Relaxed structures: In3AlP3As

A uniaxial stress strained In3AlP3As along [010]. Positive strain is tensile. Indices refer to the conventional cell of the ordered crystal (Aem2). On the tetragonal axes of the simpler crystal in which P and As aren't told apart, [010] is of the type <110>. The atoms and the rest of the lattice relaxed, so that the only stress is the imposed one.

In3AlP3As (Aem2), -1% uniaxial strain along [010], relaxed in PBEsol (GPAW):
{"group": "Aem2", "cell": {"a": 8.242, "b": 8.138, "c": 11.673}, "sites": [["Al", "4c", 0.2574, 0.25, 0.7552], ["As", "4c", 0.0136, 0.25, 0.6337], ["In", "4a", 0, 0, 0.496], ["In", "4b", 0.5, 0, 0.0043], ["In", "4c", 0.2553, 0.25, 0.2536], ["P", "4c", 0.4877, 0.25, 0.6333], ["P", "8d", 0.2539, 0.0122, 0.8732]]}

In3AlP3As (Aem2), -0.5% uniaxial strain along [010], relaxed in PBEsol (GPAW):
{"group": "Aem2", "cell": {"a": 8.241, "b": 8.179, "c": 11.642}, "sites": [["Al", "4c", 0.2574, 0.25, 0.7553], ["As", "4c", 0.0135, 0.25, 0.6335], ["In", "4a", 0, 0, 0.4962], ["In", "4b", 0.5, 0, 0.0045], ["In", "4c", 0.2553, 0.25, 0.2538], ["P", "4c", 0.4877, 0.25, 0.6331], ["P", "8d", 0.2539, 0.0122, 0.8729]]}

In3AlP3As (Aem2), +0.5% uniaxial strain along [010], relaxed in PBEsol (GPAW):
{"group": "Aem2", "cell": {"a": 8.24, "b": 8.261, "c": 11.579}, "sites": [["Al", "4c", 0.2574, 0.25, 0.7557], ["As", "4c", 0.0134, 0.25, 0.6331], ["In", "4a", 0, 0, 0.4967], ["In", "4b", 0.5, 0, 0.0049], ["In", "4c", 0.2554, 0.25, 0.2543], ["P", "4c", 0.4877, 0.25, 0.6327], ["P", "8d", 0.2539, 0.0122, 0.8725]]}

In3AlP3As (Aem2), +1% uniaxial strain along [010], relaxed in PBEsol (GPAW):
{"group": "Aem2", "cell": {"a": 8.239, "b": 8.302, "c": 11.547}, "sites": [["Al", "4c", 0.2574, 0.25, 0.7558], ["As", "4c", 0.0133, 0.25, 0.6329], ["In", "4a", 0, 0, 0.4969], ["In", "4b", 0.5, 0, 0.0052], ["In", "4c", 0.2554, 0.25, 0.2546], ["P", "4c", 0.4877, 0.25, 0.6325], ["P", "8d", 0.2539, 0.0122, 0.8723]]}

In3AlP3As (Aem2), +1% uniaxial strain along [010], other dimensions held, relaxed in PBEsol (GPAW):
{"group": "Aem2", "cell": {"a": 8.24, "b": 8.302, "c": 11.611}, "sites": [["Al", "4c", 0.2574, 0.25, 0.7558], ["As", "4c", 0.0133, 0.25, 0.6329], ["In", "4a", 0, 0, 0.4969], ["In", "4b", 0.5, 0, 0.0051], ["In", "4c", 0.2554, 0.25, 0.2545], ["P", "4c", 0.4877, 0.25, 0.6325], ["P", "8d", 0.2539, 0.0122, 0.8723]]}
